Relaxed structures: Fe3Co2Pt

Films of Fe3Co2Pt with (110) faces were cut to different thicknesses. Each has the bulk's composition, and bare surfaces. Indices refer to the conventional cell of the ordered crystal (P4/mmm). The in-plane lattice was held at the bulk's, and all atoms relaxed.

Fe3Co2Pt (P4/mmm), spin-polarized, relaxed in PBE (VASP):
{"group": "P4/mmm", "cell": {"a": 2.763, "c": 9.678}, "sites": [["Co", "2h", 0.5, 0.5, 0.1495], ["Fe", "1a", 0, 0, 0], ["Fe", "2g", 0, 0, 0.3083], ["Pt", "1d", 0.5, 0.5, 0.5]]}

The (110) surface of Fe3Co2Pt (P4/mmm), 3.9 Å film, spin-polarized, relaxed in PBE (VASP):
12
Lattice="9.6778 0 0 0 3.9074 0 0 0 14.9598" pbc="T T F"
Pt 4.839 0 6.518
Fe 0 1.954 6.516
Fe 2.996 1.954 6.549
Fe 6.682 1.954 6.549
Co 1.495 0 6.576
Co 8.183 0 6.576
Fe 0 0 8.444
Fe 2.996 0 8.411
Fe 6.682 0 8.411
Co 1.495 1.954 8.384
Pt 4.839 1.954 8.442
Co 8.183 1.954 8.384

The (110) surface of Fe3Co2Pt (P4/mmm), 5.9 Å film, spin-polarized, relaxed in PBE (VASP):
18
Lattice="9.6778 0 0 0 3.9074 0 0 0 16.9195" pbc="T T F"
Fe 0 1.954 6.434
Pt 4.839 0 6.536
Co 1.481 0 6.565
Co 8.197 0 6.565
Fe 2.955 1.954 6.595
Fe 6.723 1.954 6.595
Fe 0 0 8.46
Fe 2.996 0 8.46
Fe 6.682 0 8.46
Co 1.409 1.954 8.46
Pt 4.839 1.954 8.46
Co 8.269 1.954 8.46
Fe 2.955 1.954 10.325
Fe 6.723 1.954 10.325
Co 1.481 0 10.354
Pt 4.839 0 10.384
Co 8.197 0 10.354
Fe 0 1.954 10.485

The (110) surface of Fe3Co2Pt (P4/mmm), 7.8 Å film, spin-polarized, relaxed in PBE (VASP):
24
Lattice="9.6778 0 0 0 3.9074 0 0 0 18.8793" pbc="T T F"
Fe 0 1.954 6.421
Co 1.497 0 6.565
Pt 4.839 0 6.564
Co 8.181 0 6.565
Fe 2.969 1.954 6.601
Fe 6.709 1.954 6.601
Fe 0 0 8.411
Co 1.41 1.954 8.446
Co 8.268 1.954 8.446
Fe 2.968 0 8.492
Fe 6.71 0 8.492
Pt 4.839 1.954 8.472
Co 1.41 0 10.433
Pt 4.839 0 10.408
Co 8.268 0 10.433
Fe 2.968 1.954 10.387
Fe 6.71 1.954 10.387
Fe 0 1.954 10.469
Fe 2.969 0 12.278
Fe 6.709 0 12.278
Co 1.497 1.954 12.315
Pt 4.839 1.954 12.316
Co 8.181 1.954 12.315
Fe 0 0 12.458
